Relaxed structures: Cu2CdSnS4

In Cu2CdSnS4, one Cu atom in 8 was replaced by Co, Au or Hg. All runs used one cell of 32 atoms, in which the atoms and the lattice relaxed.

Cu2CdSnS4 (I-42m), relaxed in r2SCAN+rVV10:
{"group": "I-42m", "cell": {"a": 5.561, "c": 10.819}, "sites": [["Cd", "2a", 0, 0, 0], ["Cu", "4d", 0, 0.5, 0.25], ["S", "8i", 0.2419, 0.2419, 0.6401], ["Sn", "2b", 0, 0, 0.5]]}

Co substituting for Cu in Cu2CdSnS4 (I-42m), 1 in 8, spin-polarized, relaxed in r2SCAN:
{"group": "I-4", "cell": {"a": 7.907, "c": 21.808}, "sites": [["Cd", "8g", 0.248, 0.7489, 0.6254], ["Co", "2a", 0, 0, 0], ["Cu", "2b", 0, 0, 0.5], ["Cu", "2c", 0, 0.5, 0.25], ["Cu", "2d", 0, 0.5, 0.75], ["Cu", "4e", 0, 0, 0.2504], ["Cu", "4f", 0, 0.5, 0.5006], ["S", "8g", 0.0062, 0.2482, 0.0542], ["S", "8g", 0.0064, 0.7493, 0.3052], ["S", "8g", 0.0073, 0.2498, 0.5548], ["S", "8g", 0.0075, 0.7503, 0.8047], ["Sn", "8g", 0.2487, 0.2499, 0.6253]]}

Co substituting for Cu in Cu2CdSnS4 (I-42m), 1 in 8, spin-polarized, relaxed in PBEsol:
{"group": "I-4", "cell": {"a": 7.813, "c": 21.661}, "sites": [["Cd", "8g", 0.248, 0.2514, 0.8752], ["Co", "2a", 0, 0, 0], ["Cu", "2b", 0, 0, 0.5], ["Cu", "2c", 0, 0.5, 0.25], ["Cu", "2d", 0, 0.5, 0.75], ["Cu", "4e", 0, 0, 0.2502], ["Cu", "4f", 0, 0.5, 0.0007], ["S", "8g", 0.0035, 0.2441, 0.052], ["S", "8g", 0.0036, 0.7495, 0.3044], ["S", "8g", 0.0065, 0.2503, 0.5539], ["S", "8g", 0.0071, 0.7502, 0.8042], ["Sn", "8g", 0.2486, 0.7486, 0.3753]]}

Co substituting for Cu in Cu2CdSnS4 (I-42m), 1 in 8, spin-polarized, relaxed in r2SCAN+rVV10:
{"group": "I-4", "cell": {"a": 7.873, "c": 21.681}, "sites": [["Cd", "8g", 0.2482, 0.7487, 0.6253], ["Co", "2a", 0, 0, 0], ["Cu", "2b", 0, 0, 0.5], ["Cu", "2c", 0, 0.5, 0.25], ["Cu", "2d", 0, 0.5, 0.75], ["Cu", "4e", 0, 0, 0.2503], ["Cu", "4f", 0, 0.5, 0.5003], ["S", "8g", 0.006, 0.7494, 0.305], ["S", "8g", 0.006, 0.248, 0.054], ["S", "8g", 0.0073, 0.2498, 0.5546], ["S", "8g", 0.0077, 0.7503, 0.8046], ["Sn", "8g", 0.249, 0.2495, 0.6252]]}

Au substituting for Cu in Cu2CdSnS4 (I-42m), 1 in 8, relaxed in r2SCAN:
32
Lattice="5.6338 5.5898 0 -5.6226 5.5786 0 0.0056 5.5842 10.9738" pbc="T T T"
S -1.453 4.113 1.467
S 1.489 6.998 1.453
S -4.191 7.059 1.467
S -1.499 9.765 1.453
Cu -0.005 8.381 2.452
Cu -0.011 2.797 2.667
Cu 2.806 5.592 2.764
Au -2.822 5.586 3.623
S 1.345 4.228 3.935
S 4.268 6.955 3.935
S -1.151 7.135 4.043
S 1.141 9.627 4.043
Sn 0.067 5.584 5.522
Cd -2.869 8.382 5.516
Cd 2.859 8.38 5.516
Sn -0.078 11.179 5.522
S 1.396 6.941 7.049
S -1.406 9.821 7.049
S 4.298 9.841 7.021
S 1.326 12.511 7.021
Cu -0.005 8.381 8.213
Cu 2.812 11.176 8.196
Cu 0 13.965 8.244
Cu -2.816 11.17 8.287
S -1.458 7.016 9.388
S -4.177 9.709 9.446
S 1.448 9.746 9.388
S -1.456 12.632 9.446
Cd 0.012 5.618 10.943
Sn -2.776 8.372 10.932
Sn 2.765 8.391 10.932
Cd -0.022 11.144 10.943

Au substituting for Cu in Cu2CdSnS4 (I-42m), 1 in 8, relaxed in PBEsol:
32
Lattice="5.5761 5.546 0 -5.5623 5.5323 0 0.0069 5.5391 10.8944" pbc="T T T"
S -1.437 4.103 1.497
S 1.466 6.929 1.466
S -4.145 6.978 1.497
S -1.472 9.698 1.466
Cu -0.003 8.314 2.45
Cu -0.01 2.774 2.651
Cu 2.778 5.547 2.75
Au -2.791 5.541 3.48
S 1.335 4.186 3.883
S 4.221 6.909 3.883
S -1.163 7.102 3.998
S 1.157 9.525 3.998
Sn 0.043 5.537 5.474
Cd -2.837 8.335 5.48
Cd 2.831 8.292 5.48
Sn -0.049 11.09 5.474
S 1.383 6.886 7.017
S -1.389 9.741 7.017
S 4.229 9.745 6.992
S 1.341 12.428 6.992
Cu -0.003 8.314 8.147
Cu -2.784 11.08 8.228
Cu 2.785 11.087 8.151
Cu 0.004 13.853 8.18
S -1.424 6.951 9.306
S 1.418 9.676 9.306
S -4.145 9.643 9.359
S -1.424 12.516 9.359
Cd 0.014 5.574 10.873
Sn -2.745 8.307 10.857
Sn 2.739 8.32 10.857
Cd -0.02 11.053 10.873

Au substituting for Cu in Cu2CdSnS4 (I-42m), 1 in 8, relaxed in r2SCAN+rVV10:
32
Lattice="5.6164 5.5608 0 -5.5992 5.5437 0 0.0086 5.5523 10.9131" pbc="T T T"
S 1.493 6.952 1.448
S -1.494 9.714 1.448
S -1.455 4.103 1.476
S -4.162 7.002 1.476
Cu -0.001 8.333 2.42
Cu -0.009 2.781 2.646
Cu 2.799 5.561 2.763
Au -2.809 5.553 3.592
S 1.342 4.198 3.908
S 4.256 6.924 3.908
S -1.137 7.099 4.011
S 1.136 9.568 4.011
Sn 0.073 5.554 5.491
Cd -2.855 8.322 5.481
Cd 2.854 8.344 5.481
Sn -0.075 11.112 5.491
S 1.402 6.907 7.012
S -1.403 9.759 7.012
S 4.288 9.789 6.987
S 1.327 12.438 6.987
Cu -0.001 8.333 8.162
Cu -2.8 11.105 8.245
Cu 2.808 11.114 8.155
Cu 0.008 13.885 8.198
S -1.444 6.975 9.334
S 1.442 9.692 9.334
S -4.16 9.653 9.39
S -1.44 12.557 9.39
Cd 0.016 5.586 10.888
Sn -2.759 8.325 10.873
Sn 2.757 8.341 10.873
Cd -0.017 11.08 10.888

Hg substituting for Cu in Cu2CdSnS4 (I-42m), 1 in 8, relaxed in r2SCAN:
{"group": "I-4", "cell": {"a": 7.983, "c": 22.018}, "sites": [["Cd", "8g", 0.2422, 0.7523, 0.6283], ["Cu", "2b", 0, 0, 0.5], ["Cu", "2c", 0, 0.5, 0.25], ["Cu", "2d", 0, 0.5, 0.75], ["Cu", "4e", 0, 0, 0.2481], ["Cu", "4f", 0, 0.5, 0.5039], ["Hg", "2a", 0, 0, 0], ["S", "8g", 0.0053, 0.2727, 0.0614], ["S", "8g", 0.0062, 0.2485, 0.5553], ["S", "8g", 0.0067, 0.7489, 0.8048], ["S", "8g", 0.007, 0.7522, 0.3023], ["Sn", "8g", 0.2433, 0.2473, 0.6278]]}

Hg substituting for Cu in Cu2CdSnS4 (I-42m), 1 in 8, relaxed in PBEsol:
{"group": "I-4", "cell": {"a": 7.906, "c": 21.891}, "sites": [["Cd", "8g", 0.2419, 0.7523, 0.6282], ["Cu", "2b", 0, 0, 0.5], ["Cu", "2c", 0, 0.5, 0.25], ["Cu", "2d", 0, 0.5, 0.75], ["Cu", "4e", 0, 0, 0.2483], ["Cu", "4f", 0, 0.5, 0.504], ["Hg", "2a", 0, 0, 0], ["S", "8g", 0.0032, 0.2733, 0.0607], ["S", "8g", 0.0041, 0.2482, 0.5543], ["S", "8g", 0.0043, 0.7491, 0.8037], ["S", "8g", 0.0053, 0.7518, 0.3016], ["Sn", "8g", 0.2431, 0.2479, 0.6277]]}

Hg substituting for Cu in Cu2CdSnS4 (I-42m), 1 in 8, relaxed in r2SCAN+rVV10:
{"group": "I-4", "cell": {"a": 7.949, "c": 21.894}, "sites": [["Cd", "8g", 0.2419, 0.7523, 0.6283], ["Cu", "2b", 0, 0, 0.5], ["Cu", "2c", 0, 0.5, 0.25], ["Cu", "2d", 0, 0.5, 0.75], ["Cu", "4e", 0, 0, 0.248], ["Cu", "4f", 0, 0.5, 0.5041], ["Hg", "2a", 0, 0, 0], ["S", "8g", 0.0048, 0.273, 0.0613], ["S", "8g", 0.006, 0.2483, 0.555], ["S", "8g", 0.0066, 0.7489, 0.8046], ["S", "8g", 0.0068, 0.7522, 0.3021], ["Sn", "8g", 0.2433, 0.2472, 0.6277]]}
